Orthorhombic Zn2SnGeAs4 from first principles

This crystal was modelled from ZnSnAs2 (I-42d) by replacing 50% of the Sn by Ge in an ordered pattern, then rearranging the Zn and Ge atoms into a pattern of space group Aem2.

The geometry is from r2SCAN (VASP, 500 eV cutoff) under symmetry constraints. Single-point runs followed with the hybrid HSE06 (VASP). Values from PBEsol (VASP) follow a separate relaxation.

Computing times, on virtual CPUs of a shared Intel Xeon server
Method | k-points | One run
r2SCAN (VASP) | 5×5×4 | not given
r2SCAN (GPAW) | 5×5×4 | 31 min on 8 CPUs
PBEsol (VASP) | 5×5×4 | not given
HSE06 (VASP) | 6×6×4 | not given
One run is the wall time to compute the 16-atom cell from scratch, at fixed geometry with those k-points, plus any analysis of its bands, orbitals and charges, which differs between methods. HSE06 (VASP) takes its exact exchange from every second k-point along each axis.

The crystal is orthorhombic (Aem2). Its primitive cell in fractional coordinates:
a, b, c = 7.069, 7.069, 8.161 Å; α, β, γ = 90°, 90°, 109.39°
Zn 0.5107 0.9893 0.25
Zn 0.0004 0.9996 0.0012
Zn 0.5004 0.4996 0.4988
Zn 0.0107 0.4893 0.25
Ge 0.9903 0.5097 0.75
Ge 0.4903 0.0097 0.75
As 0.3676 0.1082 0.0035
As 0.8676 0.6082 0.4965
As 0.3679 0.6321 0.7387
As 0.8722 0.1278 0.2356
As 0.8918 0.6324 0.0035
As 0.3918 0.1324 0.4965
As 0.3722 0.6278 0.2644
As 0.8679 0.1321 0.7613
Sn 0.4991 0.5009 0.0061
Sn 0.9991 0.0009 0.4939

Zn has 4 As at 2.42 to 2.52 Å; Sn has 4 As at 2.57 to 2.66 Å; Ge has 4 As at 2.43 to 2.52 Å.

At 0 K, the machine-learned potential PET-OMat-S finds no imaginary vibration at the zone centre. In r2SCAN another ordering, of space group C2, lies 28 meV/atom lower.

Property | r2SCAN | HSE06 | PBEsol
Band gap (eV) | 0.00 | 0.21 | 0.00
Formation energy (eV/atom) | −0.216 | n/a | −0.107
Volume per atom (Å³) | 24.04 | n/a | 23.85

It has no band gap in r2SCAN.